InVTe4 (P-6m2)

InVTe4 was modelled from AlVTe4 (P-6m2; itself made from MoTe2 by substitution) by replacing Al by In.

Method
PBE+D3(BJ): plane-wave DFT (GPAW), gave the structure
r2SCAN: meta-GGA DFT (VASP), at the PBE+D3(BJ) geometry

Computing times, on virtual CPUs of a shared server
Method | k-points | One run
PBE+D3(BJ) (GPAW) | 11×11×3 | 2.3 min on 4 CPUs
r2SCAN (VASP) | 11×11×3 | not given
One run is the wall time to compute the 6-atom cell from scratch, at fixed geometry with those k-points, plus any analysis of its bands, orbitals and charges, which differs between methods.

The density of states is a broadened average over interpolated bands, and can be 20% or more from the value at the Fermi level itself. The spins were started parallel, and another order may lie lower.

Structure
The crystal is hexagonal (P-6m2). Its primitive cell in extended XYZ format, in Å:
6
Lattice="3.8244 0 0 -1.9122 3.312 0 0 0 12.6638" pbc="T T T"
In 0 2.208 6.332
V 0 0 0
Te 0 0 4.373
Te 0 2.208 11.044
Te 0 2.208 1.619
Te 0 0 8.291

Properties
Property | PBE+D3(BJ) | r2SCAN
Formation energy (eV/atom) | −0.079 | n/a
Spin moment per atom (μB) | 0.24 | 0.30
Volume per atom (Å³) | 26.73 | n/a
Density of states at E_F (states/eV per atom) | 0.73 | 0.61

It has no band gap in PBE+D3(BJ), and the states at the Fermi level are mainly V d and Te p. Local-orbital LDA in the program CP2K has no result, as it didn't converge within the allowed steps.